Monoclinic InGa3NSb3 from first principles

InGa3NSb3 was derived from InGa3AsSb3 (Cm; itself made from GaSb by substitution) by replacing As by N.

Method
We optimised the atoms and lattice with plane-wave r2SCAN in our DFT code, keeping the symmetry. For comparison we relaxed it with the hybrid HSE06 (our DFT code), PBEsol (our DFT code) and the machine-learned potential MACE-MPA-0.

Computing times, on virtual CPUs of a shared AMD EPYC server
Method | k-points | One run
r2SCAN (our DFT code) | 10×10×4 | 3.5 min on 1 CPU
PBEsol (our DFT code) | 10×10×4 | 2.2 min on 1 CPU
TPSS (VASP) | 10×10×4 | not given
HSE06 (our DFT code) | 8×8×3 | 98 s on 6 CPUs
MACE-MPA-0 | n/a | under 1 s on 1 CPU
One run is the wall time to compute the 8-atom cell from scratch, at fixed geometry with those k-points, plus any analysis of its bands, orbitals and charges, which differs between methods.

An atom moved by 1.3 Å as the cell relaxed, so its bonds may not be those that it was built with. The cell's proportions changed by 35% as it relaxed. A machine-learned potential finds that this structure, once disturbed, distorts and gains at least 69 meV per atom. HSE06 tends to make a metal's bands too wide and its moments too large, so a GGA is often nearer to measurement. The density of states is a broadened average over interpolated bands, and can be 20% or more from the value at the Fermi level itself.

Properties
Property | r2SCAN | HSE06 | PBEsol | MACE-MPA-0
Formation energy (eV/atom) | 0.154 | 0.195 | 0.156 | 0.138
Volume per atom (Å³) | 23.14 | 23.00 | 22.26 | 23.93
Density of states at E_F (states/eV per atom) | 0.36 | 0.31 | 0.35 | n/a
Highest phonon at Γ (cm⁻¹) | 635 | n/a | 610 | 575

It has no band gap in r2SCAN. It has none in HSE06 either.

Stability
At 0 K, r2SCAN finds a vibration that is very soft or unstable. In r2SCAN it is unstable against its elements.

Structure
The crystal is monoclinic (Cm). Its primitive cell in POSCAR format:
InGa3NSb3
1.0
2.889 -2.8542 -0.3855
2.889 2.8542 -0.3855
-1.1305 0 11.3744
Ga N In Sb
3 1 1 3
Direct
0.8098 0.8098 0.9597
0.5843 0.5843 0.7405
0.95 0.95 0.4609
0.136 0.136 0.958
0.3288 0.3288 0.1441
0.1285 0.1285 0.7775
0.4649 0.4649 0.5
0.8475 0.8475 0.2093